Crystal record: CsRb2K3TeS2Se3 (P1)

CsRb2K3TeS2Se3 was modelled from RbKTeSe (P3m1) by replacing 66.7% of the Te by S in an ordered pattern, then replacing 33.3% of the Rb by Cs in an ordered pattern.

Method
We optimised the atoms and lattice with plane-wave HSE06 in our DFT code. For comparison we relaxed it with r2SCAN (our DFT code) and the machine-learned potential PET-MAD-S 1.6.

Computing times, on virtual CPUs of a shared AMD EPYC server
Method | k-points | One run
HSE06 (our DFT code) | 2×2×2 | 83 s on 1 CPU
r2SCAN (our DFT code) | 4×4×4 | 2 min on 2 CPUs
LAK (VASP) | 4×4×4 | not given
HISS (our DFT code) | 2×2×2 | 90 s on 1 CPU
PET-MAD-S 1.6 | n/a | under 1 s on 1 CPU
One run is the wall time to compute the 12-atom cell from scratch, at fixed geometry with those k-points, plus any analysis of its bands, orbitals and charges, which differs between methods. Semilocal runs correct the energies, forces and stresses of HSE06 (our DFT code) and HISS (our DFT code) for a coarse k-mesh, and a single run's time leaves them out.

Spin-orbit coupling is left out of the properties listed below, though the crystal holds Te. The formation energy's elemental references include the S8 molecule. The HSE06 k-mesh is coarse, which can put its gap about 0.05 eV off.

Structure
The crystal is triclinic (P1). Its primitive cell in POSCAR format:
CsRb2K3TeS2Se3
1.0
2.6471 4.6562 6.298
-5.3508 0.0197 6.3079
2.6416 -4.6074 6.2632
K Se Cs Rb S Te
3 3 1 2 2 1
Direct
0.1681 0.4955 0.8169
0.4821 0.8405 0.1612
0.8322 0.1436 0.505
0.4356 0.1006 0.7593
0.7567 0.4353 0.0978
0.1005 0.7601 0.4289
0.9921 0.0138 0.9713
0.3476 0.309 0.3244
0.6355 0.658 0.6806
0.5491 0.2232 0.8843
0.2228 0.8804 0.5493
0.8982 0.5604 0.2417

Stability
At 0 K, HSE06 finds no imaginary vibration at the zone centre.

Properties
Band gap (eV): HSE06 gives 1.84, r2SCAN gives 1.18
Formation energy (eV/atom): HSE06 gives −1.012, r2SCAN gives −1.092, PET-MAD-S 1.6 gives −1.106
Volume per atom (Å³): HSE06 gives 38.82, r2SCAN gives 38.32, PET-MAD-S 1.6 gives 37.99
Bulk modulus (GPa): PET-MAD-S 1.6 gives 15

In HSE06 the gap is indirect. Local-orbital LDA in the program SIESTA disagrees on the volume per atom, giving 33.93 Å³.